Relaxed structures: Sb2S3

One point defect at a time was put into a sheet of Sb2S3: Sb-on-S antisite (1-fold site); S vacancy (3-fold site); Sb-on-S antisite (3-fold site). The perfect cell has 30 atoms. Its lattice was held, and the atoms relaxed.

A sheet of Sb2S3, relaxed in PBEsol (VASP):
30
Lattice="10.7387 0 0 0 11.4227 0 0 0 17.7604" pbc="T T F"
S 8.678 2.856 6.399
S 8.678 6.663 6.399
S 8.678 10.471 6.399
Sb 10.317 0.952 7.178
Sb 10.317 4.759 7.178
Sb 10.317 8.567 7.178
S 5.847 0.952 7.317
S 5.847 4.759 7.317
S 5.847 8.567 7.317
S 1.412 2.856 8.358
Sb 7.096 2.856 8.45
S 1.412 6.663 8.358
Sb 7.096 6.663 8.45
S 1.412 10.471 8.358
Sb 7.096 10.471 8.45
Sb 3.643 0.952 9.311
Sb 3.643 4.759 9.311
Sb 3.643 8.567 9.311
S 9.326 0.952 9.402
S 9.326 4.759 9.402
S 9.326 8.567 9.402
S 4.892 2.856 10.443
S 4.892 6.663 10.443
S 4.892 10.471 10.443
Sb 0.421 2.856 10.583
Sb 0.421 6.663 10.583
Sb 0.421 10.471 10.583
S 2.06 0.952 11.361
S 2.06 4.759 11.361
S 2.06 8.567 11.361

A neutral S vacancy (3-fold site) in a sheet of Sb2S3, 30-atom cell, relaxed in PBEsol (VASP):
29
Lattice="10.7387 0 0 0 11.4227 0 0 0 17.7604" pbc="T T F"
S 8.741 6.735 6.425
S 8.591 10.576 6.451
Sb 10.297 8.74 7.178
Sb 9.908 1.271 7.287
S 5.975 4.687 7.308
S 5.793 8.548 7.293
S 5.804 0.915 7.382
Sb 10.331 4.861 7.372
S 1.327 6.608 8.268
Sb 7.322 2.748 8.411
S 1.319 2.859 8.414
Sb 7.105 6.644 8.427
S 1.422 10.515 8.354
Sb 7.009 10.429 8.479
Sb 3.618 8.551 9.221
Sb 3.632 0.984 9.307
Sb 3.759 4.685 9.26
S 9.348 8.586 9.421
S 9.194 4.72 9.487
S 9.251 0.909 9.6
S 4.902 6.634 10.376
S 4.793 10.425 10.424
S 4.922 2.841 10.475
Sb 0.397 10.467 10.547
Sb 0.446 6.65 10.594
Sb 0.469 2.847 10.695
S 2.104 4.779 11.315
S 2.057 8.464 11.311
S 2.061 0.956 11.395

A neutral Sb-on-S antisite (3-fold site) in a sheet of Sb2S3, 30-atom cell, relaxed in PBEsol (VASP):
30
Lattice="10.7387 0 0 0 11.4227 0 0 0 17.7604" pbc="T T F"
Sb 8.417 2.856 5.953
S 8.679 6.716 6.415
S 8.679 10.418 6.415
Sb 10.247 0.917 7.081
Sb 10.247 4.795 7.081
Sb 10.334 8.567 7.241
S 5.855 0.956 7.345
S 5.855 4.755 7.345
S 5.844 8.567 7.331
S 1.464 2.856 8.328
S 1.519 6.708 8.416
S 1.519 10.426 8.416
Sb 7.117 2.856 8.523
Sb 7.06 6.675 8.5
Sb 7.06 10.459 8.5
Sb 3.636 0.953 9.319
Sb 3.636 4.759 9.319
S 9.349 0.953 9.353
S 9.349 4.758 9.353
Sb 3.615 8.567 9.374
S 9.329 8.567 9.46
Sb 0.417 2.856 10.51
S 4.849 2.856 10.494
S 4.918 6.636 10.478
S 4.918 10.498 10.478
Sb 0.464 6.657 10.599
Sb 0.464 10.477 10.599
S 2.078 0.97 11.364
S 2.078 4.741 11.364
S 2.083 8.567 11.45
